Relaxed structures from a DFT study of O on C's site in C (Fd-3m)

They can include metastable forms and reference structures, such as a clean host or a free molecule. Learned potentials proposed many of the starting structures, and made any amorphous part.

A periodic cell (C279O, charge -2), relaxed in r2SCAN:
280
Lattice="0 -7.1195 10.6792 -7.1195 -10.6792 0 10.6792 0 -7.1195" pbc="T T T"
O 3.563 -10.233 -6.678
C 9.294 -1.358 -6.67
C 2.975 -9.357 -5.799
C 4.893 -7.586 -5.807
C 6.675 -5.787 -5.789
C 8.453 -4.004 -5.782
C 8.417 -0.455 -5.777
C 2.174 -10.239 -4.875
C 4 -8.499 -4.943
C 5.779 -6.687 -4.906
C 7.561 -4.897 -4.896
C 5.776 -3.12 -4.893
C 9.347 -3.111 -4.895
C 7.545 -1.342 -4.891
C 3.114 -11.124 -4.018
C 4.893 -9.365 -4.031
C 1.308 -9.349 -3.993
C 3.109 -7.587 -4.03
C 6.671 -7.572 -4.014
C 4.893 -5.793 -4.013
C 6.671 -4.008 -4.006
C 4.888 -2.227 -4.002
C 8.451 -2.227 -4.006
C 6.664 -0.449 -4.001
C 2.227 -12.015 -3.121
C 0.431 -10.235 -3.107
C 4.002 -10.236 -3.129
C 2.218 -8.46 -3.121
C 5.778 -8.465 -3.13
C 0.444 -6.672 -3.115
C 4.001 -6.688 -3.131
C 7.561 -6.68 -3.12
C 2.223 -4.893 -3.113
C 5.78 -4.9 -3.119
C 4 -3.114 -3.11
C 7.562 -3.117 -3.116
C 5.779 -1.337 -3.111
C 3.114 -12.907 -2.227
C -2.225 -11.124 -2.224
C 1.333 -11.127 -2.227
C 4.893 -11.123 -2.232
C -0.451 -9.345 -2.221
C 3.112 -9.348 -2.233
C 1.333 -7.565 -2.228
C 4.89 -7.573 -2.238
C -0.442 -5.779 -2.222
C 3.113 -5.79 -2.233
C 6.672 -5.788 -2.23
C 1.338 -3.996 -2.216
C 4.892 -4.007 -2.227
C 8.453 -4.006 -2.227
C 3.113 -2.219 -2.215
C 6.674 -2.228 -2.226
C 2.224 -13.796 -1.336
C 0.445 -12.016 -1.336
C 4.004 -12.009 -1.343
C -1.337 -10.233 -1.331
C 2.222 -10.235 -1.339
C 5.782 -10.234 -1.34
C 0.444 -8.454 -1.336
C 4 -8.457 -1.343
C 7.561 -8.455 -1.338
C -3.103 -8.448 -1.337
C -1.33 -6.669 -1.335
C 2.223 -6.675 -1.339
C 5.777 -6.679 -1.345
C 0.447 -4.888 -1.331
C 4.001 -4.898 -1.34
C 7.563 -4.897 -1.338
C 2.221 -3.103 -1.323
C 5.785 -3.117 -1.336
C 4.002 -1.329 -1.326
C 4.891 -12.894 -0.455
C 4.889 -9.345 -0.45
C 6.665 -7.565 -0.454
C 4.891 -5.788 -0.451
C 3.115 -14.682 -0.445
C 1.333 -12.906 -0.446
C -4.007 -11.117 -0.436
C -0.445 -11.125 -0.446
C 3.111 -11.124 -0.449
C -2.222 -9.342 -0.443
C 1.333 -9.345 -0.447
C -0.443 -7.561 -0.445
C 3.112 -7.566 -0.45
C -3.976 -7.538 -0.438
C -2.213 -5.77 -0.442
C 1.336 -5.783 -0.446
C 8.453 -5.785 -0.446
C -0.441 -3.994 -0.439
C 3.117 -4.005 -0.443
C 6.674 -4.008 -0.448
C 1.336 -2.201 -0.422
C 4.898 -2.228 -0.444
C 0.444 -13.796 0.444
C 4.007 -13.777 0.428
C -1.333 -12.014 0.446
C 2.223 -12.014 0.444
C 5.783 -12.01 0.441
C -3.117 -10.233 0.446
C 0.444 -10.234 0.444
C 4 -10.235 0.441
C -4.876 -8.451 0.408
C -1.333 -8.453 0.445
C 2.223 -8.455 0.442
C 5.777 -8.456 0.439
C -3.094 -6.655 0.44
C 0.446 -6.672 0.445
C 4 -6.677 0.441
C 7.55 -6.678 0.434
C -1.328 -4.885 0.445
C 2.224 -4.893 0.446
C 5.785 -4.904 0.44
C 9.347 -4.897 0.449
C 0.447 -3.102 0.449
C 4.025 -3.134 0.449
C 2.245 -1.336 0.483
C 1.332 -14.685 1.334
C -3.975 -12.929 1.328
C -0.445 -12.905 1.334
C 3.113 -12.904 1.33
C -2.22 -11.124 1.336
C 1.333 -11.124 1.333
C 4.889 -11.125 1.332
C -4.008 -9.35 1.328
C -0.444 -9.342 1.335
C 3.111 -9.345 1.333
C 6.664 -9.346 1.332
C -2.221 -7.561 1.334
C 1.334 -7.564 1.334
C 4.887 -7.566 1.331
C 8.428 -7.563 1.32
C -0.443 -5.781 1.336
C 3.113 -5.785 1.333
C 6.666 -5.789 1.327
C 10.234 -5.786 1.347
C 1.337 -4.003 1.337
C 4.902 -4.016 1.33
C -0.444 -2.213 1.335
C -5.607 -11.282 1.491
C 4.044 -15.568 2.22
C -1.336 -13.795 2.224
C 2.226 -13.799 2.224
C -6.635 -12.02 2.23
C -3.103 -12.017 2.229
C 0.445 -12.014 2.224
C 4.001 -12.016 2.223
C -4.877 -10.27 2.225
C -1.333 -10.234 2.225
C 2.222 -10.235 2.224
C 5.776 -10.238 2.223
C -3.116 -8.46 2.217
C 0.446 -8.453 2.225
C 3.999 -8.456 2.223
C 7.547 -8.459 2.221
C -1.333 -6.675 2.224
C 2.224 -6.675 2.224
C 5.776 -6.678 2.221
C 9.294 -6.672 2.202
C 0.447 -4.894 2.226
C 4.004 -4.899 2.225
C 7.547 -4.892 2.218
C 2.231 -3.121 2.228
C 1.299 -16.456 3.104
C -0.455 -14.68 3.111
C 3.114 -14.695 3.114
C -5.792 -12.923 3.134
C -2.222 -12.902 3.115
C 1.332 -12.904 3.113
C 4.891 -12.907 3.112
C -3.978 -11.115 3.138
C -0.444 -11.122 3.117
C 3.11 -11.126 3.114
C 6.665 -11.13 3.115
C 8.427 -9.359 3.12
C -2.221 -9.344 3.117
C 1.334 -9.344 3.116
C 4.886 -9.348 3.114
C -0.443 -7.563 3.117
C 3.111 -7.565 3.115
C 6.659 -7.568 3.112
C 10.095 -7.553 3.127
C -2.227 -5.787 3.114
C 1.335 -5.785 3.117
C 4.889 -5.787 3.113
C -0.444 -4.007 3.118
C 3.114 -4.007 3.116
C -1.342 -15.572 4.003
C 2.174 -15.552 3.999
C -3.116 -13.792 4.005
C 0.431 -13.784 4.005
C 4.001 -13.805 4
C -4.89 -12.015 4.009
C -1.334 -12.01 4.009
C 2.222 -12.016 4.005
C 5.777 -12.02 4.003
C -3.095 -10.237 4.021
C 0.445 -10.233 4.008
C 3.998 -10.238 4.005
C 7.548 -10.245 4.005
C -1.333 -8.454 4.005
C 2.223 -8.455 4.007
C 5.773 -8.459 4.004
C 0.446 -6.675 4.007
C 4.001 -6.676 4.005
C 7.54 -6.676 4.001
C -1.336 -4.897 4.003
C 2.225 -4.898 4.008
C 0.448 -3.132 4.02
C -0.456 -16.463 4.891
C -2.229 -14.681 4.893
C 1.309 -14.669 4.89
C -4.005 -12.902 4.896
C -0.45 -12.895 4.897
C 3.112 -12.909 4.891
C -2.214 -11.118 4.907
C 1.335 -11.123 4.898
C 4.888 -11.129 4.895
C 6.66 -9.351 4.897
C -4.004 -9.347 4.891
C -0.442 -9.341 4.9
C 3.112 -9.345 4.897
C -2.227 -7.565 4.894
C 1.335 -7.564 4.898
C 4.888 -7.566 4.895
C -0.446 -5.786 4.896
C 3.113 -5.786 4.897
C 1.333 -4.014 4.904
C -3.114 -15.572 5.783
C 0.43 -15.57 5.786
C -4.893 -13.793 5.785
C -1.339 -13.789 5.786
C 2.217 -13.797 5.778
C -3.113 -12.012 5.788
C 0.444 -12.009 5.79
C 4 -12.019 5.783
C -1.328 -10.233 5.795
C 2.223 -10.233 5.79
C 0.446 -8.452 5.791
C 3.999 -8.455 5.788
C -1.336 -6.676 5.786
C 2.224 -6.675 5.79
C 5.781 -6.674 5.78
C 0.445 -4.901 5.791
C -2.218 -16.465 6.666
C -4.005 -14.683 6.673
C -0.451 -14.68 6.675
C -2.226 -12.9 6.678
C 1.334 -12.903 6.675
C -4.006 -11.121 6.673
C -0.441 -11.114 6.688
C 3.113 -11.125 6.677
C -2.225 -9.342 6.677
C 1.336 -9.337 6.686
C -0.445 -7.561 6.681
C 3.115 -7.561 6.679
C 1.334 -5.786 6.68
C -3.097 -17.349 7.55
C -4.89 -15.572 7.56
C -1.335 -15.571 7.564
C -3.115 -13.792 7.566
C -1.333 -12.01 7.569
C -3.117 -10.232 7.564
C 0.448 -10.22 7.582
C -1.34 -8.449 7.569
C 2.22 -8.444 7.58
C 0.444 -6.673 7.577
C -3.978 -16.47 8.433
C -5.793 -14.665 8.434
C -2.221 -14.68 8.455
C -4.006 -12.899 8.454
C -2.225 -11.119 8.457
C -0.448 -9.321 8.479
C 1.335 -7.543 8.48
C -4.876 -17.316 9.345
C -4.891 -13.787 9.341
C -3.114 -12.01 9.344
C -1.339 -10.228 9.352
C 0.442 -8.409 9.392
C -5.606 -16.302 10.078

A periodic cell (C279O, charge -1, atomic moments summing to 0.7 μB), relaxed in r2SCAN:
280
Lattice="0 -7.1195 10.6792 -7.1195 -10.6792 0 10.6792 0 -7.1195" pbc="T T T"
C 9.32 -1.341 -6.704
C 4.894 -7.572 -5.784
C 6.676 -5.785 -5.783
C 8.454 -4.002 -5.788
C 8.452 -0.443 -5.79
C 2.942 -9.196 -5.636
C 2.202 -10.209 -4.89
C 3.977 -8.447 -4.887
C 5.784 -6.678 -4.894
C 7.568 -4.893 -4.894
C 5.784 -3.116 -4.895
C 9.349 -3.103 -4.904
C 7.564 -1.331 -4.901
C 3.116 -11.105 -4.025
C 1.308 -9.347 -3.984
C 4.894 -9.344 -4.012
C 6.678 -7.563 -4.003
C 3.117 -7.545 -3.985
C 4.895 -5.783 -4.002
C 6.678 -4.003 -4.006
C 4.895 -2.226 -4.004
C 8.457 -2.219 -4.011
C 6.674 -0.446 -4.005
C 2.23 -12.007 -3.125
C 0.431 -10.232 -3.102
C 4.006 -10.231 -3.121
C 2.219 -8.451 -3.108
C 5.782 -8.453 -3.119
C 0.444 -6.673 -3.114
C 4 -6.661 -3.104
C 7.568 -6.673 -3.114
C 2.224 -4.891 -3.112
C 5.788 -4.893 -3.116
C 4.006 -3.115 -3.114
C 7.57 -3.112 -3.118
C 5.789 -1.336 -3.117
C 3.117 -12.9 -2.23
C -2.215 -11.126 -2.228
C 1.336 -11.122 -2.227
C 4.894 -11.123 -2.228
C -0.45 -9.345 -2.217
C 3.114 -9.342 -2.225
C 1.334 -7.562 -2.221
C 4.891 -7.561 -2.227
C -0.444 -5.782 -2.225
C 3.116 -5.776 -2.218
C 6.676 -5.784 -2.226
C 1.335 -4.002 -2.226
C 4.898 -4.004 -2.225
C 8.458 -4.003 -2.226
C 3.118 -2.225 -2.225
C 6.681 -2.225 -2.227
C 2.229 -13.795 -1.335
C 0.452 -12.016 -1.335
C 4.005 -12.016 -1.335
C -1.331 -10.234 -1.331
C 2.226 -10.235 -1.336
C 5.783 -10.234 -1.336
C -3.101 -8.451 -1.336
C 0.445 -8.452 -1.332
C 4.003 -8.454 -1.336
C 7.562 -8.454 -1.338
C -1.33 -6.671 -1.334
C 2.224 -6.67 -1.332
C 5.78 -6.675 -1.341
C 0.446 -4.891 -1.335
C 4.005 -4.889 -1.332
C 7.569 -4.895 -1.335
C 2.224 -3.108 -1.334
C 5.793 -3.117 -1.336
C 4.022 -1.34 -1.339
C -3.972 -11.131 -0.452
C 6.664 -7.563 -0.455
C 3.116 -14.689 -0.44
C 1.339 -12.907 -0.444
C 4.894 -12.91 -0.441
C -0.438 -11.125 -0.445
C 3.115 -11.127 -0.445
C -2.214 -9.342 -0.442
C 1.337 -9.344 -0.444
C 4.891 -9.345 -0.447
C -3.98 -7.55 -0.44
C -0.44 -7.561 -0.443
C 3.114 -7.562 -0.445
C -2.218 -5.778 -0.444
C 1.336 -5.78 -0.444
C 4.894 -5.783 -0.446
C 8.454 -5.788 -0.445
C -0.444 -4 -0.447
C 3.117 -4 -0.444
C 6.68 -4.007 -0.445
C 1.334 -2.213 -0.445
C 4.907 -2.228 -0.446
C 0.451 -13.799 0.447
C -1.324 -12.017 0.446
C 2.228 -12.02 0.447
C 5.782 -12.018 0.445
C -3.093 -10.233 0.448
C 0.45 -10.235 0.446
C 4.003 -10.237 0.444
C -1.326 -8.451 0.447
C 2.226 -8.454 0.445
C 5.779 -8.457 0.441
C -4.847 -8.434 0.45
C -3.1 -6.665 0.447
C 0.448 -6.67 0.446
C 4.004 -6.674 0.444
C 7.547 -6.679 0.429
C -1.33 -4.888 0.444
C 2.226 -4.89 0.445
C 5.788 -4.898 0.445
C 0.447 -3.104 0.441
C 4.019 -3.121 0.446
C 2.271 -1.352 0.442
C 4.006 -13.807 0.456
O -6.281 -10.226 0.454
C 9.35 -4.904 0.454
C 1.338 -14.692 1.34
C -3.98 -12.915 1.332
C -0.438 -12.908 1.336
C 3.115 -12.914 1.341
C -5.652 -11.119 1.334
C -2.21 -11.125 1.337
C 1.338 -11.126 1.336
C 4.891 -11.129 1.335
C -3.971 -9.334 1.345
C -0.438 -9.343 1.337
C 3.114 -9.345 1.335
C 6.666 -9.348 1.332
C -2.213 -7.558 1.338
C 1.338 -7.562 1.335
C 4.892 -7.565 1.333
C 8.425 -7.562 1.311
C -0.44 -5.778 1.335
C 3.115 -5.782 1.334
C 6.672 -5.788 1.332
C 1.336 -3.997 1.332
C 4.901 -4.008 1.333
C -0.445 -2.203 1.314
C 10.234 -5.805 1.355
C -1.331 -13.797 2.225
C 2.229 -13.808 2.233
C -6.669 -11.973 2.184
C -3.1 -12.016 2.228
C 0.45 -12.017 2.226
C 4.003 -12.021 2.227
C -4.847 -10.23 2.246
C -1.325 -10.233 2.228
C 2.227 -10.236 2.225
C 5.778 -10.24 2.223
C 0.45 -8.453 2.226
C 4.003 -8.456 2.224
C 7.55 -8.461 2.219
C -3.096 -8.447 2.231
C -1.327 -6.669 2.227
C 2.226 -6.672 2.225
C 5.781 -6.676 2.224
C 9.321 -6.705 2.218
C 0.449 -4.888 2.223
C 4.006 -4.894 2.224
C 7.564 -4.902 2.228
C 2.231 -3.11 2.22
C 4.009 -15.617 2.266
C 1.332 -16.47 3.117
C -0.447 -14.684 3.114
C 3.114 -14.707 3.134
C -5.78 -12.884 3.096
C -2.219 -12.904 3.116
C 1.335 -12.908 3.117
C 4.891 -12.913 3.119
C -3.981 -11.119 3.129
C -0.44 -11.124 3.117
C 3.115 -11.128 3.116
C 6.663 -11.136 3.116
C 8.423 -9.368 3.117
C -2.213 -9.341 3.12
C 1.338 -9.344 3.116
C 4.891 -9.347 3.114
C -0.439 -7.561 3.117
C 3.115 -7.564 3.115
C 6.668 -7.566 3.113
C -2.221 -5.781 3.115
C 1.337 -5.78 3.114
C 4.893 -5.785 3.114
C -0.443 -3.996 3.109
C 3.115 -4.002 3.114
C -1.337 -15.574 4.004
C 2.201 -15.57 4.029
C -3.114 -13.792 4.004
C 0.429 -13.783 4.007
C 4.004 -13.804 4.009
C -4.89 -12.008 4.002
C -1.335 -12.01 4.007
C 2.225 -12.018 4.006
C 5.778 -12.023 4.005
C 7.546 -10.251 4
C -3.103 -10.231 4.013
C 0.449 -10.235 4.006
C 4.004 -10.237 4.005
C -1.328 -8.452 4.008
C 2.227 -8.454 4.005
C 5.781 -8.457 4.004
C 0.449 -6.672 4.005
C 4.004 -6.675 4.005
C 7.561 -6.676 4.003
C -1.33 -4.89 4.003
C 2.226 -4.892 4.004
C 0.447 -3.103 3.994
C -0.449 -16.464 4.893
C -2.227 -14.683 4.894
C 1.307 -14.663 4.892
C -4.005 -12.903 4.894
C -0.453 -12.899 4.892
C 3.114 -12.906 4.898
C -2.221 -11.121 4.898
C 1.337 -11.125 4.896
C 4.893 -11.127 4.896
C -4.005 -9.342 4.893
C -0.441 -9.344 4.897
C 3.116 -9.346 4.895
C 6.67 -9.348 4.894
C -2.223 -7.563 4.895
C 1.337 -7.564 4.896
C 4.893 -7.566 4.894
C -0.442 -5.782 4.894
C 3.115 -5.784 4.895
C 1.335 -3.999 4.891
C -3.114 -15.575 5.784
C 0.433 -15.57 5.788
C -4.895 -13.794 5.785
C -1.34 -13.793 5.785
C 2.219 -13.788 5.788
C -3.116 -12.013 5.785
C 0.442 -12.016 5.782
C 4.004 -12.015 5.786
C -1.333 -10.235 5.785
C 2.226 -10.234 5.785
C 0.448 -8.455 5.786
C 4.005 -8.456 5.785
C -1.332 -6.674 5.785
C 2.226 -6.675 5.786
C 5.785 -6.675 5.782
C 0.447 -4.894 5.785
C -2.22 -16.465 6.67
C -4.005 -14.685 6.675
C -0.45 -14.682 6.675
C -2.228 -12.905 6.674
C 1.333 -12.901 6.676
C -4.008 -11.125 6.674
C -0.444 -11.13 6.669
C 3.115 -11.124 6.676
C -2.227 -9.345 6.671
C 1.336 -9.346 6.675
C -0.444 -7.566 6.675
C 3.116 -7.566 6.675
C 1.335 -5.787 6.677
C -3.102 -17.355 7.557
C -4.89 -15.58 7.567
C -1.335 -15.572 7.565
C -3.116 -13.796 7.565
C -1.337 -12.016 7.562
C -3.118 -10.236 7.563
C 0.442 -10.246 7.553
C -1.34 -8.457 7.557
C 2.224 -8.454 7.569
C 0.446 -6.678 7.571
C -3.981 -16.467 8.443
C -0.442 -9.363 8.434
C -5.781 -14.705 8.473
C -2.22 -14.682 8.455
C -4.007 -12.908 8.455
C -2.228 -11.128 8.453
C 1.334 -7.563 8.463
C -4.849 -17.357 9.327
C -3.118 -12.018 9.344
C -1.342 -10.24 9.34
C 0.413 -8.459 9.338
C -4.891 -13.799 9.35
C -0.62 -7.713 10.086
C -5.652 -16.465 10.24

A periodic cell (C279O, charge +1, atomic moments summing to 0.7 μB), relaxed in r2SCAN:
280
Lattice="0 -7.1195 10.6792 -7.1195 -10.6792 0 10.6792 0 -7.1195" pbc="T T T"
C 9.321 -1.359 -6.697
O 4.15 -10.088 -6.529
C 4.901 -7.546 -5.778
C 6.678 -5.779 -5.783
C 8.453 -4.005 -5.787
C 8.457 -0.447 -5.799
C 3.109 -9.279 -5.72
C 2.24 -10.242 -4.903
C 4.016 -8.426 -4.866
C 5.791 -6.665 -4.888
C 7.567 -4.891 -4.892
C 5.785 -3.113 -4.893
C 9.345 -3.111 -4.898
C 7.567 -1.335 -4.898
C 3.12 -11.119 -4.002
C 1.34 -9.338 -4.007
C 4.901 -9.338 -3.987
C 6.679 -7.559 -4
C 3.115 -7.546 -3.988
C 4.896 -5.778 -4
C 6.676 -4.001 -4.003
C 4.894 -2.223 -4.004
C 8.456 -2.223 -4.007
C 6.676 -0.444 -4.007
C 2.226 -12.013 -3.116
C 0.45 -10.235 -3.118
C 4.007 -10.232 -3.107
C 2.227 -8.45 -3.11
C 5.79 -8.448 -3.107
C 0.446 -6.675 -3.115
C 4.007 -6.665 -3.107
C 7.567 -6.671 -3.112
C 2.227 -4.894 -3.113
C 5.787 -4.89 -3.113
C 4.005 -3.113 -3.113
C 7.566 -3.112 -3.114
C 5.786 -1.335 -3.115
C 3.116 -12.903 -2.225
C -2.224 -11.123 -2.224
C 1.336 -11.123 -2.225
C 4.897 -11.125 -2.221
C -0.442 -9.343 -2.226
C 3.115 -9.342 -2.221
C 1.334 -7.562 -2.222
C 4.893 -7.559 -2.222
C -0.445 -5.786 -2.226
C 3.116 -5.779 -2.22
C 6.674 -5.782 -2.224
C 1.332 -4.006 -2.227
C 4.895 -4.001 -2.223
C 8.455 -4.003 -2.225
C 3.113 -2.223 -2.223
C 6.676 -2.222 -2.224
C 2.225 -13.794 -1.334
C 0.447 -12.014 -1.335
C 4.004 -12.016 -1.333
C -1.332 -10.234 -1.335
C 2.225 -10.234 -1.334
C 5.785 -10.234 -1.334
C -3.109 -8.451 -1.333
C 0.446 -8.454 -1.334
C 4.005 -8.452 -1.333
C 7.562 -8.454 -1.338
C -1.333 -6.674 -1.335
C 2.226 -6.672 -1.333
C 5.782 -6.673 -1.336
C 0.446 -4.896 -1.336
C 4.004 -4.889 -1.332
C 7.565 -4.893 -1.335
C 2.222 -3.111 -1.335
C 5.786 -3.113 -1.334
C 4.006 -1.334 -1.335
C 6.665 -7.565 -0.453
C 3.115 -14.687 -0.444
C 1.336 -12.904 -0.444
C 4.895 -12.907 -0.443
C -4.001 -11.119 -0.441
C -0.443 -11.123 -0.445
C 3.114 -11.125 -0.444
C -2.219 -9.341 -0.444
C 1.336 -9.343 -0.444
C 4.891 -9.345 -0.445
C -0.443 -7.563 -0.445
C 3.114 -7.563 -0.444
C -3.987 -7.547 -0.444
C -2.221 -5.781 -0.445
C 1.335 -5.783 -0.444
C 4.893 -5.782 -0.445
C 8.452 -5.786 -0.447
C -0.447 -4.007 -0.448
C 3.112 -4 -0.443
C 6.675 -4.003 -0.444
C 1.322 -2.22 -0.447
C 4.895 -2.222 -0.443
C 0.446 -13.794 0.445
C 4.003 -13.798 0.449
C -1.332 -12.014 0.446
C 2.225 -12.015 0.446
C 5.783 -12.016 0.444
C -3.106 -10.232 0.447
C 0.447 -10.234 0.445
C 4.003 -10.236 0.445
C -1.33 -8.452 0.447
C 2.225 -8.454 0.445
C 5.779 -8.456 0.441
C -3.105 -6.665 0.448
C 0.447 -6.673 0.446
C 4.005 -6.673 0.445
C 7.549 -6.677 0.43
C -1.332 -4.893 0.444
C 2.225 -4.893 0.445
C 5.783 -4.893 0.445
C 9.345 -4.898 0.448
C 0.444 -3.114 0.442
C 4.002 -3.109 0.445
C 2.218 -1.32 0.439
C -4.865 -8.426 0.456
C 1.336 -14.686 1.336
C -4.006 -12.899 1.342
C -0.443 -12.904 1.336
C 3.115 -12.905 1.336
C -2.219 -11.123 1.338
C 1.336 -11.124 1.335
C 4.891 -11.126 1.334
C -3.985 -9.337 1.341
C -0.442 -9.343 1.336
C 3.113 -9.344 1.335
C 6.665 -9.35 1.33
C -2.219 -7.559 1.337
C 1.335 -7.563 1.335
C 4.892 -7.565 1.334
C 8.424 -7.571 1.305
C -0.444 -5.783 1.335
C 3.114 -5.783 1.335
C 6.671 -5.787 1.333
C 10.232 -5.799 1.338
C 1.334 -4.003 1.334
C 4.893 -4.003 1.336
C -0.447 -2.222 1.32
C -5.719 -11.129 1.4
C 3.998 -15.583 2.239
C -1.333 -13.796 2.225
C 2.226 -13.796 2.225
C -6.68 -12 2.216
C -3.109 -12.012 2.229
C 0.447 -12.015 2.225
C 4.004 -12.015 2.225
C -1.33 -10.233 2.227
C 2.225 -10.234 2.225
C 5.779 -10.239 2.223
C 0.447 -8.453 2.226
C 4.003 -8.455 2.224
C 7.549 -8.463 2.216
C -3.104 -8.447 2.231
C -1.33 -6.672 2.227
C 2.226 -6.674 2.225
C 5.782 -6.676 2.223
C 9.32 -6.697 2.201
C 0.446 -4.893 2.225
C 4.004 -4.894 2.224
C 7.567 -4.9 2.224
C 2.225 -3.114 2.224
C -4.865 -10.224 2.253
C 1.337 -16.479 3.112
C -0.442 -14.688 3.114
C 3.118 -14.682 3.12
C -5.778 -12.9 3.113
C -2.221 -12.906 3.116
C 1.336 -12.906 3.115
C 4.894 -12.903 3.115
C -3.987 -11.123 3.132
C -0.442 -11.125 3.116
C 3.114 -11.124 3.115
C 6.665 -11.133 3.112
C 8.424 -9.374 3.107
C -2.219 -9.342 3.119
C 1.336 -9.344 3.115
C 4.892 -9.345 3.114
C -0.442 -7.563 3.116
C 3.114 -7.564 3.115
C 6.668 -7.568 3.111
C -2.223 -5.782 3.115
C 1.335 -5.784 3.115
C 4.894 -5.785 3.114
C -0.445 -4.002 3.112
C 3.115 -4.005 3.115
C -1.334 -15.576 4.003
C 2.239 -15.584 3.997
C -3.114 -13.795 4.004
C 0.449 -13.8 4.002
C 4.006 -13.788 4.007
C -4.89 -12.013 4.009
C -1.332 -12.016 4.005
C 2.226 -12.014 4.005
C 5.782 -12.016 4.005
C -3.105 -10.232 4.012
C 0.447 -10.235 4.005
C 4.005 -10.234 4.005
C 7.549 -10.25 4.001
C -1.331 -8.453 4.005
C 2.226 -8.454 4.005
C 5.782 -8.456 4.004
C 0.447 -6.673 4.005
C 4.004 -6.675 4.004
C 7.563 -6.679 4.002
C -1.334 -4.892 4.005
C 2.225 -4.895 4.004
C 0.444 -3.111 4.001
C -0.446 -16.465 4.893
C -2.225 -14.686 4.894
C 1.339 -14.687 4.9
C -4.003 -12.906 4.897
C -0.442 -12.909 4.892
C 3.115 -12.9 4.897
C -2.221 -11.126 4.896
C 1.335 -11.125 4.894
C 4.894 -11.123 4.895
C -4.002 -9.344 4.897
C -0.444 -9.345 4.894
C 3.114 -9.344 4.895
C 6.672 -9.346 4.892
C -2.224 -7.564 4.894
C 1.335 -7.565 4.894
C 4.893 -7.565 4.895
C -0.445 -5.784 4.894
C 3.114 -5.785 4.894
C 1.336 -4.003 4.892
C -3.115 -15.576 5.784
C 0.446 -15.575 5.784
C -4.895 -13.796 5.785
C -1.334 -13.797 5.782
C 2.227 -13.79 5.789
C -3.113 -12.016 5.784
C 0.445 -12.018 5.781
C 4.006 -12.011 5.787
C -1.333 -10.239 5.782
C 2.226 -10.234 5.784
C 0.446 -8.456 5.783
C 4.004 -8.455 5.786
C -1.335 -6.674 5.783
C 2.225 -6.675 5.785
C 5.784 -6.676 5.785
C 0.445 -4.894 5.784
C -2.226 -16.464 6.676
C -4.004 -14.685 6.674
C -0.445 -14.684 6.674
C -2.225 -12.908 6.673
C 1.333 -12.902 6.675
C -4.006 -11.126 6.673
C -0.446 -11.134 6.666
C 3.115 -11.122 6.676
C -2.229 -9.349 6.666
C 1.332 -9.347 6.673
C -0.448 -7.567 6.67
C 3.112 -7.564 6.676
C 1.334 -5.786 6.674
C 0.442 -10.25 7.55
C -1.343 -8.463 7.549
C -3.117 -17.355 7.568
C -4.895 -15.575 7.565
C -1.333 -15.575 7.564
C -3.114 -13.797 7.563
C -1.336 -12.02 7.56
C -3.118 -10.238 7.561
C 2.222 -8.455 7.567
C 0.443 -6.678 7.563
C -2.23 -11.133 8.449
C -0.452 -9.373 8.424
C -4.006 -16.457 8.458
C -5.779 -14.687 8.458
C -2.222 -14.683 8.453
C -4.005 -12.905 8.451
C 1.321 -7.566 8.457
C -4.891 -13.791 9.346
C -3.117 -12.018 9.343
C -1.343 -10.249 9.335
C 0.423 -8.478 9.321
C -4.902 -17.36 9.359
C -0.617 -7.735 10.063
C -5.72 -16.399 10.229
